Relaxed structures: Mg2Cu

In Mg2Cu, every Cu atom was replaced by Co or Pd. Each began in the structure of Mg2Cu, and the atoms and the lattice relaxed within its symmetry.

Mg2Pd (P6222), held on the lattice of Mg2Cu, relaxed in PBEsol (VASP):
{"group": "P6_222", "cell": {"a": 5.218, "c": 13.463}, "sites": [["Mg", "6f", 0, 0.5, 0.5532], ["Mg", "6i", 0.1656, 0.3312, 0], ["Pd", "3b", 0, 0, "1/6"], ["Pd", "3d", 0, 0.5, "1/6"]]}
